Crystal record: AlNbTe2 (P-3m1)

This crystal was built from ScNbTe2 (P-3m1; itself made from ZrTe by substitution) by replacing Sc by Bi, then replacing Bi by Al.

Method
VASP relaxed the cell in PBE, with PBE PAW potentials (Al, Nb_sv, Te), a 450 eV cutoff, Gaussian smearing of 0.1 eV. A copy was also relaxed with the machine-learned potential MACE-MPA-0.

Computing times, on virtual CPUs of a shared server
Method | k-points | One run
PBE (VASP) | 13×13×4 | 2.1 min on 1 CPU
MACE-MPA-0 | n/a | under 1 s on 1 CPU
One run is the wall time to compute the 4-atom cell from scratch, at fixed geometry with those k-points, plus any analysis of its bands, orbitals and charges, which differs between methods.

The cell's proportions changed by 26% as it relaxed. A machine-learned potential finds that this structure, once disturbed, distorts and gains at least 227 meV per atom. The density of states is a broadened average over interpolated bands, and can be 20% or more from the value at the Fermi level itself. The Fermi velocity is from interpolated bands, which at times puts it 10 to 20% too low.

Structure
The crystal is trigonal (P-3m1). Its primitive cell in JSON:
{"lattice_angstrom": [[3.6762, 0.0, 0.0], [-1.8381, 3.1837, 0.0], [0.0, 0.0, 8.2313]], "species": ["Al", "Nb", "Te", "Te"], "fractional": [[0.0, 0.0, 0.5], [0.0, 0.0, 0.0], [0.3333, 0.6667, 0.2293], [0.6667, 0.3333, 0.7707]]}

Stability
At 0 K, MACE-MPA-0 finds it unstable, with imaginary vibration in a supercell of 16 atoms (down to 88i cm⁻¹).

Properties
Formation energy (eV/atom): PBE gives −0.088, MACE-MPA-0 gives −0.120
Volume per atom (Å³): PBE gives 24.08, MACE-MPA-0 gives 24.25
Bulk modulus (GPa): MACE-MPA-0 gives 31
Density of states at E_F (states/eV per atom): PBE gives 0.39
Mean Fermi velocity (10⁵ m/s): PBE gives 3.7

It has no band gap in PBE, and the states at the Fermi level are mainly Nb d.